Relaxed structures from a DFT study of Ca on Ge's site in Ge (Fd-3m); Ca relaxed off the site, like an interstitial beside a vacancy

They can include metastable forms, forms that only their symmetry keeps from distorting, and reference structures, such as a clean host or a free molecule. Many lattices were held, and may come from another functional.

A supercell with the defect (1 Ca and 63 Ge atoms, charge -2), relaxed in r2SCAN:
64
Lattice="0 0 11.3609 0 -11.3609 0 11.3609 0 0" pbc="T T T"
Ge 3.521 -7.814 0.635
Ge 3.577 -2.159 0.634
Ge 9.228 -2.105 0.634
Ge 6.393 -10.655 0.713
Ge 9.272 -7.852 0.745
Ge 0.711 -4.977 0.713
Ge 6.44 -5.024 0.71
Ca 1.322 -11.27 1.332
Ge 10.742 -9.323 2.032
Ge 4.966 -9.187 2.096
Ge 2.127 -6.419 2.13
Ge 7.847 -6.428 2.135
Ge 5.005 -3.59 2.082
Ge 10.605 -3.548 2.094
Ge 7.833 -0.711 2.13
Ge 3.002 -1.583 3.004
Ge 9.228 -10.575 3.522
Ge 0.632 -7.812 3.525
Ge 3.531 -4.963 3.534
Ge 6.378 -2.116 3.535
Ge 3.579 -10.576 3.583
Ge 6.392 -7.811 3.556
Ge 9.229 -4.973 3.557
Ge 0.634 -2.162 3.582
Ge 2.093 -9.186 4.97
Ge 7.801 -9.238 4.988
Ge 4.957 -6.382 4.959
Ge 10.655 -6.383 4.99
Ge 2.079 -3.593 5.011
Ge 7.8 -3.539 4.96
Ge 5.008 -0.664 5.011
Ge 10.604 -0.673 4.968
Ge 0.711 -10.654 6.396
Ge 6.442 -10.65 6.444
Ge 3.555 -7.81 6.394
Ge 9.233 -7.816 6.394
Ge 0.705 -5.025 6.447
Ge 6.387 -4.969 6.389
Ge 3.532 -2.117 6.381
Ge 9.229 -2.135 6.394
Ge 4.987 -9.237 7.803
Ge 10.653 -9.234 7.831
Ge 7.812 -6.395 7.815
Ge 10.655 -3.567 7.804
Ge 4.957 -3.54 7.803
Ge 2.128 -0.711 7.835
Ge 7.847 -0.714 7.85
Ge 2.132 -6.43 7.851
Ge 3.521 -10.576 9.229
Ge 6.392 -7.816 9.236
Ge 3.555 -4.975 9.232
Ge 9.232 -4.973 9.235
Ge 0.633 -2.104 9.231
Ge 6.391 -2.136 9.231
Ge 9.273 -10.685 9.276
Ge 0.743 -7.857 9.277
Ge 2.092 -3.55 10.606
Ge 4.966 -0.674 10.605
Ge 2.03 -9.33 10.746
Ge 7.829 -9.235 10.656
Ge 4.986 -6.386 10.659
Ge 10.653 -6.41 10.654
Ge 7.799 -3.57 10.658
Ge 10.744 -0.613 10.746

A supercell with the defect (1 Ca and 215 Ge atoms, charge -2), relaxed in r2SCAN:
216
Lattice="0 0 17.0413 0 -17.0413 0 17.0413 0 0" pbc="T T T"
Ge 3.523 -13.488 0.63
Ge 3.577 -2.157 0.628
Ge 14.908 -2.103 0.63
Ge 6.382 -16.331 0.708
Ge 12.085 -16.332 0.71
Ge 9.231 -13.492 0.707
Ge 14.938 -13.517 0.741
Ge 0.711 -10.665 0.71
Ge 12.081 -10.661 0.713
Ge 6.401 -10.64 0.705
Ge 3.548 -7.811 0.703
Ge 9.248 -7.828 0.705
Ge 14.912 -7.811 0.707
Ge 0.709 -4.961 0.708
Ge 6.437 -5.017 0.689
Ge 12.06 -4.981 0.705
Ge 9.231 -2.128 0.703
Ca 1.319 -16.94 1.318
Ge 16.408 -14.988 2.028
Ge 4.963 -14.86 2.093
Ge 10.655 -14.91 2.126
Ge 2.126 -12.097 2.128
Ge 7.815 -12.062 2.13
Ge 13.502 -12.082 2.123
Ge 4.966 -9.23 2.128
Ge 10.66 -9.24 2.127
Ge 16.33 -9.235 2.126
Ge 2.127 -6.39 2.128
Ge 7.835 -6.415 2.127
Ge 13.482 -6.395 2.13
Ge 5.005 -3.584 2.074
Ge 10.651 -3.546 2.128
Ge 16.28 -3.543 2.093
Ge 7.81 -0.707 2.128
Ge 13.517 -0.706 2.128
Ge 2.999 -1.579 3.001
Ge 9.231 -16.325 3.547
Ge 14.908 -16.253 3.522
Ge 0.632 -13.488 3.522
Ge 6.392 -13.484 3.543
Ge 3.538 -10.657 3.536
Ge 9.232 -10.645 3.55
Ge 0.704 -7.811 3.547
Ge 6.386 -7.807 3.545
Ge 12.065 -7.812 3.55
Ge 3.541 -4.953 3.539
Ge 9.228 -4.966 3.545
Ge 14.904 -4.972 3.543
Ge 6.373 -2.12 3.539
Ge 12.078 -2.117 3.536
Ge 3.577 -16.251 3.575
Ge 12.071 -13.486 3.551
Ge 14.907 -10.651 3.551
Ge 0.63 -2.157 3.575
Ge 2.091 -14.86 4.964
Ge 7.816 -14.899 4.973
Ge 13.47 -14.914 4.981
Ge 4.963 -12.066 4.965
Ge 10.651 -12.063 4.968
Ge 16.334 -12.05 4.981
Ge 2.127 -9.23 4.968
Ge 7.804 -9.226 4.968
Ge 13.483 -9.231 4.968
Ge 4.959 -6.38 4.961
Ge 10.646 -6.384 4.968
Ge 16.319 -6.396 4.973
Ge 2.073 -3.584 5.006
Ge 7.8 -3.539 4.961
Ge 13.486 -3.543 4.965
Ge 5.005 -0.653 5.006
Ge 10.651 -0.707 4.968
Ge 16.28 -0.671 4.964
Ge 0.709 -16.331 6.38
Ge 6.437 -16.312 6.436
Ge 12.06 -16.327 6.4
Ge 3.544 -13.484 6.391
Ge 9.237 -13.483 6.388
Ge 14.907 -13.486 6.382
Ge 6.388 -10.651 6.386
Ge 12.072 -10.652 6.391
Ge 0.706 -10.64 6.4
Ge 3.546 -7.807 6.385
Ge 9.227 -7.807 6.387
Ge 14.903 -7.816 6.388
Ge 0.69 -5.017 6.436
Ge 6.383 -4.963 6.382
Ge 12.071 -4.967 6.386
Ge 3.541 -2.12 6.372
Ge 9.228 -2.126 6.385
Ge 14.904 -2.124 6.391
Ge 4.971 -14.899 7.817
Ge 10.646 -14.908 7.817
Ge 16.328 -14.908 7.803
Ge 2.128 -12.062 7.817
Ge 7.808 -12.068 7.809
Ge 13.492 -12.072 7.813
Ge 4.967 -9.226 7.806
Ge 10.648 -9.228 7.809
Ge 16.328 -9.226 7.817
Ge 2.125 -6.415 7.837
Ge 7.804 -6.384 7.805
Ge 13.488 -6.388 7.809
Ge 16.319 -3.551 7.817
Ge 4.959 -3.539 7.802
Ge 10.646 -3.547 7.806
Ge 2.127 -0.707 7.811
Ge 7.835 -0.705 7.837
Ge 13.482 -0.708 7.817
Ge 3.548 -16.325 9.23
Ge 9.248 -16.327 9.247
Ge 14.912 -16.329 9.23
Ge 0.708 -13.492 9.23
Ge 6.389 -13.483 9.235
Ge 12.073 -13.491 9.232
Ge 9.231 -10.65 9.229
Ge 14.912 -10.653 9.232
Ge 3.551 -10.645 9.231
Ge 0.706 -7.828 9.247
Ge 6.388 -7.807 9.226
Ge 12.07 -7.81 9.229
Ge 3.546 -4.966 9.226
Ge 9.227 -4.968 9.226
Ge 14.903 -4.969 9.235
Ge 0.704 -2.128 9.23
Ge 6.386 -2.126 9.226
Ge 12.065 -2.131 9.231
Ge 7.816 -14.908 10.647
Ge 7.808 -9.228 10.649
Ge 4.967 -6.384 10.647
Ge 10.648 -6.388 10.649
Ge 16.328 -6.396 10.647
Ge 7.804 -3.547 10.647
Ge 2.124 -14.91 10.657
Ge 13.492 -14.909 10.657
Ge 4.967 -12.063 10.652
Ge 10.651 -12.07 10.652
Ge 16.33 -12.072 10.657
Ge 2.126 -9.24 10.661
Ge 13.49 -9.231 10.652
Ge 2.127 -3.546 10.652
Ge 13.483 -3.547 10.652
Ge 4.966 -0.707 10.652
Ge 10.66 -0.706 10.661
Ge 16.33 -0.704 10.657
Ge 0.711 -16.332 12.084
Ge 6.401 -16.327 12.059
Ge 12.081 -16.336 12.08
Ge 3.552 -13.486 12.069
Ge 9.234 -13.491 12.071
Ge 14.919 -13.499 12.08
Ge 0.715 -10.661 12.08
Ge 6.392 -10.652 12.07
Ge 12.074 -10.654 12.072
Ge 3.551 -7.812 12.064
Ge 9.231 -7.81 12.069
Ge 14.912 -7.814 12.071
Ge 0.706 -4.981 12.059
Ge 6.388 -4.967 12.07
Ge 12.072 -4.972 12.07
Ge 3.538 -2.117 12.076
Ge 9.232 -2.131 12.064
Ge 14.907 -2.132 12.069
Ge 4.979 -14.914 13.471
Ge 10.655 -14.909 13.494
Ge 16.332 -14.912 13.514
Ge 2.122 -12.082 13.503
Ge 7.812 -12.072 13.493
Ge 13.493 -12.073 13.495
Ge 4.967 -9.231 13.485
Ge 10.651 -9.231 13.491
Ge 16.33 -9.235 13.494
Ge 2.128 -6.395 13.484
Ge 7.808 -6.388 13.489
Ge 13.492 -6.392 13.493
Ge 16.334 -3.559 13.471
Ge 4.963 -3.543 13.487
Ge 10.651 -3.547 13.485
Ge 2.126 -0.706 13.518
Ge 7.815 -0.708 13.484
Ge 13.502 -0.702 13.503
Ge 14.938 -16.363 14.936
Ge 3.523 -16.253 14.907
Ge 9.231 -16.329 14.911
Ge 0.742 -13.517 14.936
Ge 6.383 -13.486 14.905
Ge 12.082 -13.499 14.918
Ge 3.552 -10.651 14.905
Ge 9.234 -10.653 14.91
Ge 14.919 -10.662 14.918
Ge 0.708 -7.811 14.911
Ge 6.389 -7.816 14.902
Ge 12.073 -7.814 14.91
Ge 3.544 -4.972 14.903
Ge 9.237 -4.969 14.902
Ge 14.907 -4.963 14.905
Ge 0.632 -2.103 14.907
Ge 6.392 -2.124 14.903
Ge 12.071 -2.132 14.905
Ge 7.802 -14.908 16.33
Ge 13.513 -14.912 16.334
Ge 10.655 -12.072 16.331
Ge 16.332 -12.093 16.334
Ge 4.979 -12.05 16.335
Ge 2.124 -9.235 16.331
Ge 7.816 -9.226 16.33
Ge 13.492 -9.235 16.331
Ge 4.971 -6.396 16.32
Ge 10.646 -6.396 16.33
Ge 16.328 -6.382 16.33
Ge 7.816 -3.551 16.32
Ge 13.47 -3.559 16.335
Ge 2.091 -3.543 16.282
Ge 4.963 -0.671 16.282
Ge 10.655 -0.704 16.331
Ge 2.026 -14.988 16.409
Ge 16.408 -0.606 16.409

A supercell with the defect (1 Ca and 63 Ge atoms, charge -2), relaxed in HSE06 with r2SCAN's correction to the forces for the k-mesh:
64
Lattice="0 0 11.3504 0 -11.3504 0 11.3504 0 0" pbc="T T T"
Ge 3.512 -7.795 0.624
Ge 3.574 -2.156 0.627
Ge 9.214 -2.093 0.624
Ge 6.382 -10.636 0.703
Ge 9.26 -7.841 0.734
Ge 0.705 -4.964 0.703
Ge 6.434 -5.015 0.698
Ca 1.327 -11.258 1.325
Ge 10.729 -9.311 2.02
Ge 4.954 -9.169 2.084
Ge 2.118 -6.401 2.12
Ge 7.835 -6.416 2.127
Ge 5 -3.581 2.07
Ge 10.588 -3.535 2.084
Ge 7.82 -0.7 2.12
Ge 3.001 -1.582 3.003
Ge 9.214 -10.557 3.51
Ge 0.625 -7.795 3.51
Ge 6.379 -7.796 3.544
Ge 9.215 -4.96 3.544
Ge 3.522 -4.945 3.52
Ge 6.364 -2.103 3.52
Ge 3.574 -10.56 3.573
Ge 0.628 -2.156 3.573
Ge 4.944 -6.364 4.945
Ge 7.783 -3.525 4.945
Ge 2.083 -9.169 4.956
Ge 7.786 -9.219 4.977
Ge 10.638 -6.368 4.977
Ge 2.068 -3.581 5.002
Ge 10.588 -0.664 4.956
Ge 5 -0.649 5.002
Ge 0.705 -10.636 6.381
Ge 6.434 -10.631 6.433
Ge 3.546 -7.796 6.377
Ge 9.219 -7.8 6.378
Ge 0.7 -5.015 6.433
Ge 6.375 -4.956 6.373
Ge 3.522 -2.103 6.362
Ge 9.215 -2.127 6.377
Ge 4.975 -9.219 7.788
Ge 10.635 -9.217 7.815
Ge 2.125 -6.416 7.837
Ge 7.797 -6.378 7.799
Ge 10.638 -3.556 7.788
Ge 4.944 -3.525 7.785
Ge 2.118 -0.7 7.821
Ge 7.835 -0.706 7.837
Ge 3.512 -10.557 9.213
Ge 6.38 -7.8 9.217
Ge 3.546 -4.96 9.213
Ge 9.219 -4.961 9.217
Ge 0.625 -2.093 9.213
Ge 6.379 -2.127 9.213
Ge 9.26 -10.667 9.258
Ge 0.735 -7.841 9.258
Ge 7.814 -9.217 10.637
Ge 4.975 -6.368 10.639
Ge 10.635 -6.395 10.637
Ge 7.786 -3.556 10.639
Ge 2.083 -3.535 10.589
Ge 4.954 -0.664 10.589
Ge 2.019 -9.311 10.731
Ge 10.729 -0.6 10.731

A supercell with the defect (1 Ca and 63 Ge atoms, charge -2), relaxed in PBEsol with r2SCAN's correction to the forces for the k-mesh:
64
Lattice="0 0 11.4023 0 -11.4023 0 11.4023 0 0" pbc="T T T"
Ge 3.506 -7.847 0.616
Ge 3.58 -2.154 0.632
Ge 9.272 -2.081 0.616
Ge 6.413 -10.687 0.709
Ge 9.307 -7.882 0.728
Ge 0.71 -4.987 0.709
Ge 6.473 -5.048 0.701
Ca 1.379 -11.356 1.377
Ge 10.812 -9.387 1.967
Ge 4.97 -9.21 2.085
Ge 7.88 -6.455 2.142
Ge 2.129 -6.436 2.131
Ge 5.025 -3.6 2.071
Ge 10.635 -3.544 2.085
Ge 7.861 -0.704 2.131
Ge 3.055 -1.63 3.057
Ge 9.272 -10.594 3.505
Ge 0.617 -7.847 3.505
Ge 3.536 -4.964 3.534
Ge 6.389 -2.11 3.534
Ge 3.58 -10.611 3.578
Ge 6.402 -7.835 3.558
Ge 9.26 -4.977 3.558
Ge 0.634 -2.154 3.578
Ge 7.825 -9.263 4.99
Ge 2.084 -9.21 4.971
Ge 4.964 -6.391 4.966
Ge 10.689 -6.4 4.99
Ge 2.069 -3.6 5.027
Ge 7.816 -3.539 4.966
Ge 10.635 -0.658 4.971
Ge 5.025 -0.644 5.027
Ge 0.71 -10.687 6.411
Ge 3.56 -7.835 6.4
Ge 9.257 -7.832 6.399
Ge 6.404 -4.978 6.402
Ge 3.536 -2.11 6.387
Ge 9.26 -2.135 6.4
Ge 6.473 -10.679 6.471
Ge 0.702 -5.048 6.471
Ge 4.988 -9.263 7.827
Ge 10.681 -9.255 7.842
Ge 7.832 -6.407 7.834
Ge 10.689 -3.563 7.827
Ge 4.964 -3.539 7.818
Ge 2.14 -6.455 7.882
Ge 2.129 -0.704 7.863
Ge 7.88 -0.715 7.882
Ge 9.307 -10.707 9.305
Ge 3.506 -10.594 9.27
Ge 0.73 -7.882 9.305
Ge 6.401 -7.832 9.256
Ge 3.56 -4.977 9.258
Ge 9.257 -4.976 9.256
Ge 0.617 -2.081 9.27
Ge 6.402 -2.135 9.258
Ge 2.084 -3.544 10.637
Ge 4.97 -0.658 10.637
Ge 7.841 -9.255 10.683
Ge 4.988 -6.4 10.691
Ge 10.681 -6.415 10.683
Ge 7.825 -3.563 10.691
Ge 1.965 -9.387 10.814
Ge 10.812 -0.54 10.814
